Relaxed structures: CuBiSCl2

In CuBiSCl2, every Cu atom was replaced by Li or Ag. Each began in the structure of CuBiSCl2, and the atoms and the lattice relaxed within its symmetry.

CuBiSCl2 (Cmcm), relaxed in LDA (SIESTA):
{"group": "Cmcm", "cell": {"a": 3.976, "b": 12.046, "c": 8.449}, "sites": [["Bi", "4c", 0, 0.2856, 0.25], ["Cl", "8f", 0, 0.3578, 0.5633], ["Cu", "4a", 0, 0, 0], ["S", "4c", 0, 0.0641, 0.75]]}

LiBiSCl2 (Cmcm), relaxed in LDA (SIESTA):
{"group": "Cmcm", "cell": {"a": 3.849, "b": 11.866, "c": 8.999}, "sites": [["Bi", "4c", 0, 0.2888, 0.25], ["Cl", "8f", 0, 0.3587, 0.556], ["Li", "4a", 0, 0, 0], ["S", "4c", 0, 0.0621, 0.75]]}

AgBiSCl2 (Cmcm), relaxed in LDA (SIESTA):
{"group": "Cmcm", "cell": {"a": 3.96, "b": 13.099, "c": 8.673}, "sites": [["Ag", "4a", 0, 0, 0], ["Bi", "4c", 0, 0.2821, 0.25], ["Cl", "8f", 0, 0.3461, 0.5642], ["S", "4c", 0, 0.0798, 0.75]]}
